Cubic AuAgSn from first principles

AuAgSn was modelled from AuInSn (F-43m) by replacing In by Ag.

VASP relaxed the cell in r2SCAN, with PBE PAW potentials (Ag, Sn_d, Au), a 450 eV cutoff, Gaussian smearing of 0.1 eV. A copy was also relaxed with the hybrid HSE06 (VASP).

Computing times, on virtual CPUs of a shared Intel Xeon server
Method | k-points | One run
r2SCAN (VASP) | 10×10×10 | 49 s on 1 CPU
HSE06 (VASP) | 8×8×8 | 2.2 min on 16 CPUs
One run is the wall time to compute the 3-atom cell from scratch, at fixed geometry with those k-points, plus any analysis of its bands, orbitals and charges, which differs between methods. HSE06 (VASP) takes its exact exchange from every second k-point along each axis.

The thermal expansion is from quasi-harmonic theory to first order, for the perfect crystal. Against 74 measured crystals, r2SCAN's mean coefficient was typically 10% off, and one time in ten 30% or more. PBEsol's was no worse, at 9% and 21%. The phonons were computed in supercells, with k-meshes of their own and a smearing of 0.3 eV. The learned potential's expansion is only a rough guide: typically 10% off PBEsol's, and at times a third or more. A metal's electrons add a small part, which the learned potential leaves out. The heat capacity is that of harmonic phonons and any free electrons at the static lattice, with the work of expansion. Against 65 measured crystals, the heat capacity in r2SCAN or PBEsol was typically 1.5% off, and one time in ten 5% or more. HSE06 tends to make a metal's bands too wide and its moments too large, so a GGA is often nearer to measurement.

{"space_group": "F-43m (No. 216)", "abc_angstrom": [6.446, 6.446, 6.446], "angles": [90, 90, 90], "sites": [["Ag", "4c", 0.25, 0.25, 0.25], ["Sn", "4d", 0.25, 0.25, 0.75], ["Au", "4a", 0, 0, 0]]}

Method | Formation energy (eV/atom) | Volume per atom (Å³) | Mean linear thermal expansion coefficient at 300 K (10⁻⁶/K) | Heat capacity at constant pressure at 300 K (J/(K·mol of atoms))
r2SCAN | −0.053 | 22.32 | 13.0 | 25.2
HSE06 | −0.052 | 22.49 | n/a | n/a

It has no band gap in r2SCAN. It has none in HSE06 either. The machine-learned potential PET-OMAD-S disagrees on the mean linear thermal expansion coefficient at 300 K, giving 17.3 × 10⁻⁶/K.

At 0 K, r2SCAN finds no imaginary vibration at the zone centre.